Relaxed structures: WMoSeTe3

One point defect at a time was put into WMoSeTe3: Te vacancy (site 6 of 6); Se-on-W antisite (next to 3 Se and 3 Te). The perfect cell has 24 atoms. Its lattice was held, and the atoms relaxed.

WMoSeTe3 (Cm), relaxed in rev-vdW-DF2 (VASP):
{"group": "Cm", "cell": {"a": 28.278, "b": 3.476, "c": 6.023, "beta": 102.3}, "sites": [["Mo", "2a", 0.1228, 0, 0.1236], ["Mo", "2a", 0.38, 0.5, 0.5454], ["Se", "2a", 0.4383, 0.5, 0.9385], ["Se", "2a", 0.4384, 0, 0.4379], ["Te", "2a", 0.0561, 0.5, 0.2222], ["Te", "2a", 0.0561, 0, 0.7237], ["Te", "2a", 0.1894, 0, 0.8569], ["Te", "2a", 0.1894, 0.5, 0.3556], ["Te", "2a", 0.3129, 0, 0.3131], ["Te", "2a", 0.3132, 0.5, 0.8126], ["W", "2a", 0.1228, 0.5, 0.6222], ["W", "2a", 0.3804, 0, 0.0482]]}

A neutral Te vacancy (site 6 of 6) in WMoSeTe3 (Cm), 24-atom cell, spin-polarized, relaxed in rev-vdW-DF2 (VASP):
23
Lattice="0 6.9528 0 1.186 -3.4764 -5.9052 -14.1372 -1.7382 0.2324" pbc="T T T"
Se -11.261 -1.702 -5.307
Se -11.261 1.702 -5.307
Te -4.333 -3.476 -4.973
Te -4.336 0 -4.98
Te -7.905 -1.741 -4.665
Te -7.905 1.741 -4.665
Te -0.726 0 -4.247
Te -0.732 3.476 -4.25
W -2.734 -1.736 -3.618
W -2.734 1.736 -3.618
Mo -10.11 -1.811 -2.99
Mo -10.109 1.811 -2.99
Se -11.843 0 -2.42
Se -11.922 3.476 -2.391
Te -4.934 -1.743 -2.011
Te -4.934 1.743 -2.011
Te -8.481 0 -1.69
Te -1.316 1.736 -1.288
Te -1.318 5.217 -1.288
Mo -3.325 0 -0.677
Mo -3.317 3.476 -0.673
W -10.692 3.477 -0.193
W -10.709 0 -0.116

A neutral Se-on-W antisite (next to 3 Se and 3 Te) in WMoSeTe3 (Cm), 24-atom cell, relaxed in rev-vdW-DF2 (VASP):
24
Lattice="0 6.9528 0 1.186 -3.4764 -5.9052 -14.1372 -1.7382 0.2324" pbc="T T T"
W -9.662 -3.473 -5.701
Se -11.321 -1.732 -5.169
Se -11.321 1.738 -5.165
Te -4.325 -3.481 -4.969
Te -4.302 -0.005 -4.969
Te -7.877 -1.695 -4.538
Te -7.878 1.706 -4.536
Te -0.723 0.016 -4.259
Te -0.705 3.452 -4.242
W -2.696 -1.749 -3.623
W -2.718 1.741 -3.602
Mo -10.138 -2.076 -2.973
Mo -10.14 2.083 -2.969
Se -12.301 3.482 -2.707
Se -11.791 0.002 -2.204
Te -4.885 -1.72 -2.012
Te -4.905 1.711 -2
Te -7.962 3.481 -1.947
Te -8.734 0.003 -1.626
Te -1.277 1.735 -1.276
Te -1.303 5.209 -1.283
Se -10.672 3.487 -0.87
Mo -3.291 0.002 -0.655
Mo -3.303 3.466 -0.684
